Relaxed structures: Pt2SiGe

Biaxial strain was applied to Pt2SiGe in the (001) plane. Positive strain is tensile. Indices refer to the conventional cell of the ordered crystal (Pmc21). The atoms and the rest of the lattice relaxed, so that the only stress is the imposed one.

Pt2SiGe (Pmc21), -0.5% biaxial strain in the (001) plane, relaxed in PBE (VASP):
{"group": "Pmc2_1", "cell": {"a": 3.671, "b": 6.072, "c": 5.772}, "sites": [["Ge", "2b", 0.5, 0.1612, 0.8172], ["Pt", "2a", 0, 0.0689, 0.4927], ["Pt", "2b", 0.5, 0.4537, 0.5071], ["Si", "2a", 0, 0.3345, 0.183]]}

Pt2SiGe (Pmc21), +0.5% biaxial strain in the (001) plane, relaxed in PBE (VASP):
{"group": "Pmc2_1", "cell": {"a": 3.708, "b": 6.133, "c": 5.712}, "sites": [["Ge", "2b", 0.5, 0.1604, 0.8172], ["Pt", "2a", 0, 0.0689, 0.491], ["Pt", "2b", 0.5, 0.4538, 0.5074], ["Si", "2a", 0, 0.3368, 0.1844]]}

Pt2SiGe (Pmc21), +1% biaxial strain in the (001) plane, relaxed in PBE (VASP):
{"group": "Pmc2_1", "cell": {"a": 3.726, "b": 6.163, "c": 5.686}, "sites": [["Ge", "2b", 0.5, 0.16, 0.8171], ["Pt", "2a", 0, 0.0689, 0.4901], ["Pt", "2b", 0.5, 0.4539, 0.5076], ["Si", "2a", 0, 0.338, 0.1853]]}

Pt2SiGe (Pmc21), +1% biaxial strain in the (001) plane, other dimensions held, relaxed in PBE (VASP):
{"group": "Pmc2_1", "cell": {"a": 3.726, "b": 6.163, "c": 5.741}, "sites": [["Ge", "2b", 0.5, 0.16, 0.816], ["Pt", "2a", 0, 0.0693, 0.4889], ["Pt", "2b", 0.5, 0.4553, 0.5097], ["Si", "2a", 0, 0.3372, 0.1853]]}
